Relaxed structures: NiAl

In NiAl, every Ni atom was replaced by Co or Cu. Each began in the structure of NiAl, and the atoms and the lattice relaxed within its symmetry.

CuAl (Pm-3m), unstable to distortion according to a learned potential, relaxed in PBE (VASP):
{"group": "Pm-3m", "cell": {"a": 2.995}, "sites": [["Al", "1a", 0, 0, 0], ["Cu", "1b", 0.5, 0.5, 0.5]]}

CuAl (Pm-3m), unstable to distortion according to a learned potential, relaxed in RPBE (SIESTA):
{"group": "Pm-3m", "cell": {"a": 3.025}, "sites": [["Al", "1a", 0, 0, 0], ["Cu", "1b", 0.5, 0.5, 0.5]]}

CuAl (Pm-3m), held on the lattice of NiAl, relaxed in PBE (VASP):
{"group": "Pm-3m", "cell": {"a": 2.894}, "sites": [["Al", "1a", 0, 0, 0], ["Cu", "1b", 0.5, 0.5, 0.5]]}

CuAl (Pm-3m), held on the lattice of NiAl, relaxed in RPBE (SIESTA):
{"group": "Pm-3m", "cell": {"a": 2.916}, "sites": [["Al", "1a", 0, 0, 0], ["Cu", "1b", 0.5, 0.5, 0.5]]}
